Relaxed structures: ZnS

Biaxial strain was applied to ZnS in the (0001) plane. Positive strain is tensile. The atoms and the rest of the lattice relaxed, so that the only stress is the imposed one.

ZnS (P63mc), -1.5% biaxial strain in the (0001) plane, relaxed in PBE (GPAW):
{"group": "P6_3mc", "cell": {"a": 3.788, "c": 19.037}, "sites": [["S", "2a", 0, 0, 0.1244], ["S", "2b", "1/3", "2/3", 0.2909], ["S", "2b", "1/3", "2/3", 0.9574], ["Zn", "2a", 0, 0, 0.0007], ["Zn", "2b", "1/3", "2/3", 0.1675], ["Zn", "2b", "1/3", "2/3", 0.834]]}

ZnS (P63mc), -3% biaxial strain in the (0001) plane, relaxed in PBE (GPAW):
{"group": "P6_3mc", "cell": {"a": 3.73, "c": 19.216}, "sites": [["S", "2a", 0, 0, 0.1236], ["S", "2b", "1/3", "2/3", 0.2901], ["S", "2b", "1/3", "2/3", 0.9567], ["Zn", "2a", 0, 0, 0.0015], ["Zn", "2b", "1/3", "2/3", 0.1683], ["Zn", "2b", "1/3", "2/3", 0.8348]]}

ZnS (P63mc), -4.5% biaxial strain in the (0001) plane, relaxed in PBE (GPAW):
{"group": "P6_3mc", "cell": {"a": 3.672, "c": 19.402}, "sites": [["S", "2a", 0, 0, 0.1227], ["S", "2b", "1/3", "2/3", 0.2893], ["S", "2b", "1/3", "2/3", 0.9559], ["Zn", "2a", 0, 0, 0.0023], ["Zn", "2b", "1/3", "2/3", 0.1691], ["Zn", "2b", "1/3", "2/3", 0.8357]]}

ZnS (P63mc), -4.5% biaxial strain in the (0001) plane, other dimensions held, relaxed in PBE (GPAW):
{"group": "P6_3mc", "cell": {"a": 3.672, "c": 18.865}, "sites": [["S", "2a", 0, 0, 0.1234], ["S", "2b", "1/3", "2/3", 0.29], ["S", "2b", "1/3", "2/3", 0.9566], ["Zn", "2a", 0, 0, 0.0016], ["Zn", "2b", "1/3", "2/3", 0.1684], ["Zn", "2b", "1/3", "2/3", 0.8349]]}
